Crystal record: Cd3O2S (Cc)

The starting structure is a calculated one from the Alexandria database (agm005849464).

How was it computed?
We optimised the atoms and lattice with plane-wave HSE06 in our DFT code, keeping the symmetry. We then ran r2SCAN+rVV10 (our DFT code) on the result. For comparison we relaxed it with r2SCAN (our DFT code) and the machine-learned potential MACE-MPA-0+D3(BJ).

Computing times, on virtual CPUs of a shared AMD EPYC server
Method | k-points | One run
HSE06 (our DFT code) | 5×5×4 | 2.5 min on 4 CPUs
r2SCAN (our DFT code) | 5×5×4 | 2.2 min on 1 CPU
r2SCAN+rVV10 (our DFT code) | 5×5×4 | 70 s on 1 CPU
HSEsol (our DFT code) | 3×3×2 | 93 s on 1 CPU
MACE-MPA-0+D3(BJ) | n/a | under 1 s on 1 CPU
One run is the wall time to compute the 12-atom cell from scratch, at fixed geometry with those k-points, plus any analysis of its bands, orbitals and charges, which differs between methods.

The formation energy's elemental references include the S8 molecule.

What does the calculation predict?
Property | HSE06 | r2SCAN | MACE-MPA-0+D3(BJ) | r2SCAN+rVV10
Band gap (eV) | 1.15 | 0.42 | n/a | 0.37
Formation energy (eV/atom) | −0.905 | −1.025 | −0.970 | n/a
Volume per atom (Å³) | 18.85 | 18.79 | 18.92 | n/a
Bulk modulus (GPa) | n/a | n/a | 83 | n/a
Harmonic-mean electron mass (m_e) | n/a | 0.084 | n/a | 0.077
Harmonic-mean hole mass (m_e) | n/a | 0.23 | n/a | 0.21

PBEsol in our DFT code disagrees on the band gap, giving 0.00 eV. Local-orbital AM05 in the program SIESTA disagrees on the band gap, giving 0.07 eV.

What is known of its stability?
At 0 K, PBEsol in our DFT code finds no imaginary vibration at the zone centre.

Where are the atoms?
{"space_group": "Cc (No. 9)", "abc_angstrom": [6.502, 11.368, 6.463], "angles": [90, 108.77, 90], "sites": [["O", "4a", 0.0925, 0.082, 0.362], ["O", "4a", 0.0914, 0.2414, 0.859], ["S", "4a", 0.0917, 0.4107, 0.3675], ["Cd", "4a", 0.0016, 0.0802, 0.0004], ["Cd", "4a", 0.4482, 0.728, 0.4951], ["Cd", "4a", 0.4456, 0.1045, 0.4594]]}